Tetragonal NaAgAl2Se4 from first principles

This crystal was modelled from AgAlSe2 (I-42d) by replacing 50% of the Ag by Na in an ordered pattern.

Method
VASP relaxed the cell in PBEsol, with PBE PAW potentials (Na_pv, Al, Se, Ag), a 450 eV cutoff, Gaussian smearing of 0.02 eV. A copy was also relaxed with the hybrid HSE06 (VASP) and the machine-learned potential MACE-MPA-0+D3(BJ).

Computing times, on virtual CPUs of a shared Intel Xeon server
Method | k-points | One run
PBEsol (VASP) | 6×6×6 | not given
r2SCAN (GPAW) | 6×6×6 | 2.7 min on 6 CPUs
B1WC (VASP) | 3×3×3 | not given
HSE06 (VASP) | 3×3×3 | not given
MACE-MPA-0+D3(BJ) | n/a | under 1 s on 1 CPU
One run is the wall time to compute the 8-atom cell from scratch, at fixed geometry with those k-points, plus any analysis of its bands, orbitals and charges, which differs between methods. Semilocal runs correct the energies, forces and stresses of B1WC (VASP) and HSE06 (VASP) for a coarse k-mesh, and a single run's time leaves them out.

The HSE06 k-mesh is coarse, which can put its gap about 0.05 eV off.

Structure
data_NaAgAl2Se4
_symmetry_space_group_name_H-M 'I-4'
_symmetry_Int_Tables_number 82
_cell_length_a 6.183
_cell_length_b 6.183
_cell_length_c 10.513
_cell_angle_alpha 90
_cell_angle_beta 90
_cell_angle_gamma 90
loop_
_atom_site_label
_atom_site_fract_x
_atom_site_fract_y
_atom_site_fract_z
Al1 0.5 0 0.25
Al2 0 0 0.5
Se1 0.2598 0.2063 0.3804
Na1 0 0.5 0.25
Ag1 0 0 0

Na has 4 Se at 2.78 Å; Al has 4 Se at 2.39 to 2.41 Å; Ag has 4 Se at 2.66 Å.

Properties
Property | PBEsol | HSE06 | MACE-MPA-0+D3(BJ)
Band gap (eV) | 1.64 | 2.83 | n/a
Formation energy (eV/atom) | −0.772 | −0.974 | −0.807
Volume per atom (Å³) | 25.12 | 25.62 | 24.86
Bulk modulus (GPa) | 47 | n/a | 44
Harmonic-mean electron mass (m_e) | 0.167 | 0.196 | n/a
Harmonic-mean hole mass (m_e) | 1.42 | 1.45 | n/a

In PBEsol the gap is indirect; the valence edge is mainly Se p and Ag d; the conduction edge is mainly Se s, Ag s and Al s.

Stability
At 0 K, PBEsol finds no imaginary vibration at the zone centre, though MACE-MPA-0+D3(BJ) finds a vibration that is very soft or unstable.